Relaxed structures: MgIn2Se4

The crystal structure of MgIn2Se4 was changed from I-42d to Fd-3m or R-3m. The composition was held, and the atoms and the lattice relaxed within each structure's symmetry.

MgIn2Se4 (I-42d), relaxed in PBE+D3(BJ) (VASP):
{"group": "I-42d", "cell": {"a": 9.297, "c": 8.41}, "sites": [["In", "8d", 0.1105, 0.25, 0.625], ["Mg", "4a", 0, 0, 0], ["Se", "16e", 0.0039, 0.2289, 0.338]]}

MgIn2Se4 (I-42d), relaxed in LDA (SIESTA):
{"group": "I-42d", "cell": {"a": 9.215, "c": 8.292}, "sites": [["In", "8d", 0.1096, 0.25, 0.625], ["Mg", "4a", 0, 0, 0], ["Se", "16e", 0.0062, 0.2245, 0.3337]]}

MgIn2Se4 (Fd-3m), relaxed in PBE+D3(BJ) (VASP):
{"group": "Fd-3m", "origin": 2, "cell": {"a": 11.305}, "sites": [["In", "16d", 0, 0, 0.5], ["Mg", "8a", 0.125, 0.125, 0.125], ["Se", "32e", 0.0066, 0.0066, 0.7434]]}

MgIn2Se4 (Fd-3m), relaxed in LDA (SIESTA):
{"group": "Fd-3m", "origin": 2, "cell": {"a": 11.255}, "sites": [["In", "16d", 0, 0, 0.5], ["Mg", "8a", 0.125, 0.125, 0.125], ["Se", "32e", 0.0075, 0.0075, 0.7425]]}

MgIn2Se4 (R-3m), relaxed in PBE+D3(BJ) (VASP):
{"group": "R-3m", "cell": {"a": 4.07, "c": 39.584}, "sites": [["In", "6c", 0, 0, 0.2362], ["Mg", "3a", 0, 0, 0], ["Se", "6c", 0, 0, 0.1286], ["Se", "6c", 0, 0, 0.2997]]}

MgIn2Se4 (R-3m), relaxed in LDA (SIESTA):
{"group": "R-3m", "cell": {"a": 4.05, "c": 39.078}, "sites": [["In", "6c", 0, 0, 0.2354], ["Mg", "3a", 0, 0, 0], ["Se", "6c", 0, 0, 0.1296], ["Se", "6c", 0, 0, 0.2995]]}
